HfPdMn (I4mm)

HfPdMn was built from HfPdCu (I4mm) by replacing Cu by Mn.

Our DFT code relaxed the cell in r2SCAN, with our DFT code's soft PAW datasets, plane waves to 500 eV, Gaussian smearing of 0.1 eV. That geometry also served for PBEsol+SOC (VASP). A copy was also relaxed with PBEsol (our DFT code).

Computing times, on virtual CPUs of a shared AMD EPYC server
Method | k-points | One run
r2SCAN (our DFT code) | 12×12×12 | 2.2 min on 1 CPU
PBEsol (our DFT code) | 12×12×12 | 88 s on 1 CPU
PBEsol+SOC (VASP) | 12×12×12 | not given
r2SCAN+rVV10 (our DFT code) | 12×12×12 | 1.7 min on 1 CPU
RPA@PBEsol (VASP) | n/a | not given
PBEsol+DMFT (w2dynamics) | 18×18×18 | not given
One run is the wall time to compute the 3-atom cell from scratch, at fixed geometry with those k-points, plus any analysis of its bands, orbitals and charges, which differs between methods. The RPA's time for a cell covers about twenty starts of its program, on the primitive cell and several k-meshes, which count as one run. DMFT's k-points and times are for primitive cells, which can have fewer atoms, and one run covers its bands and all the iterations of its loop.

r2SCAN tends to overstate a metal's moments. The formation energy's elemental references include antiferromagnetic fcc Mn. The density of states is a broadened average over interpolated bands, and can be 20% or more from the value at the Fermi level itself. Bulk HfPdMn was computed with parallel spins. At its relaxed geometry under PBEsol, the lower of two antiparallel starts ends about 15 meV per magnetic atom lower, so the moment, gap and stability given are not the ground state's.

Property | Method and value
Formation energy (eV/atom) | r2SCAN gives −0.450, PBEsol gives −0.274
Spin moment per atom (μB) | r2SCAN gives 1.18, PBEsol gives 1.06, PBEsol+SOC gives 1.11
Volume per atom (Å³) | r2SCAN gives 16.93, PBEsol gives 16.06
Bulk modulus (GPa) | r2SCAN gives 130, PBEsol gives 146
Density of states at E_F (states/eV per atom) | r2SCAN gives 0.57, PBEsol gives 0.67, PBEsol+SOC gives 0.67

It has no band gap in r2SCAN, and the states at the Fermi level are mainly Hf d and Mn d. Dynamical mean-field theory (PBEsol+DMFT in w2dynamics; U = 6 eV and J = 0.76 eV on Mn d; U = 5.1 eV and J = 0.7 eV on Pd d) describes the paramagnet at 600 K. Such results depend on U and J. The paramagnet is a bad metal, in which d electrons of Mn scatter too strongly to form quasiparticles, so it has no mass enhancement. It has unscreened d moments of up to 3.4 μB.

At 0 K, PBEsol finds no imaginary vibration at the zone centre. The RPA's numerical error is about 5 meV per atom in a crystal with a clear gap and 15 in one without (40 in a magnetic metal), or at times three times that, so it doesn't resolve smaller differences. Its formation energies count from magnetic elements whose own energies can be 0.1 to 0.2 eV per atom off. In RPA@PBEsol (VASP), at the r2SCAN geometry and so with some strain energy, this crystal's formation energy from the elements is −0.407 eV/atom.

data_HfPdMn
_symmetry_space_group_name_H-M 'I4mm'
_symmetry_Int_Tables_number 107
_cell_length_a 3.29
_cell_length_b 3.29
_cell_length_c 9.385
_cell_angle_alpha 90
_cell_angle_beta 90
_cell_angle_gamma 90
loop_
_atom_site_label
_atom_site_fract_x
_atom_site_fract_y
_atom_site_fract_z
Mn1 0 0 0.3279
Pd1 0 0 0.6686
Hf1 0 0 0.0024